As3SeS2Cl3 (P1)

This crystal was built from AsSeCl (P3m1) by replacing 66.7% of the Se by S in an ordered pattern, then rearranging the Cl and Se atoms into a pattern of space group P1.

We optimised the atoms and lattice with plane-wave rVV10 in our DFT code. We then ran the hybrid HSE06+D3(BJ) (our DFT code) on the result.

Computing times, on virtual CPUs of a shared AMD EPYC server
Method | k-points | One run
rVV10 (our DFT code) | 6×6×6 | 3 min on 4 CPUs
r2SCAN-L (VASP) | 6×6×6 | not given
HSE06+D3(BJ) (our DFT code) | 6×6×6 | 3.3 min on 16 CPUs
HISS (our DFT code) | 6×6×6 | 3.2 min on 16 CPUs
One run is the wall time to compute the 18-atom cell from scratch, at fixed geometry with those k-points, plus any analysis of its bands, orbitals and charges, which differs between methods.

The formation energy's elemental references include the S8 molecule. The geometry comes from the rVV10 functional, which tends to make lattice constants too large, by up to about 3%. In rVV10 another ordering, of space group R3, lies 10 meV/atom lower.

The crystal is triclinic, P1 (No. 1), with a = 6.636 Å, b = 6.641 Å, c = 12.322 Å, α = 74.6°, β = 90.0°, γ = 60.2°. Its sites are Cl (0.808, 0.707, 0.3642), (0.273, 0.735, 0.8669), (0.435, 0.453, 0.3636), (0.642, 0.108, 0.8633), (0.357, 0.934, 0.1265), (0.889, 0.907, 0.6277); Se (0.945, 0.432, 0.8614), (0.128, 0.083, 0.3628); As (0.956, 0.049, 0.9972), (0.471, 0.986, 0.5085), (0.703, 0.629, 0.0088), (0.209, 0.665, 0.4969), (0.287, 0.380, 0.9963), (0.881, 0.321, 0.4985); S (0.032, 0.573, 0.1176), (0.522, 0.607, 0.6174), (0.718, 0.264, 0.1183), (0.215, 0.223, 0.6192).

Method | Band gap (eV) | Formation energy (eV/atom) | Volume per atom (Å³) | Harmonic-mean electron mass (m_e)
rVV10 | 1.46 | −0.496 | 24.93 | 0.416
HSE06+D3(BJ) | 2.23 | n/a | n/a | 0.445

In rVV10 the gap is indirect; the valence edge is mainly S p and Se p; the conduction edge is mainly As p. r2SCAN+D3(BJ) in our DFT code has no result, as its relaxation didn't settle in 14 steps.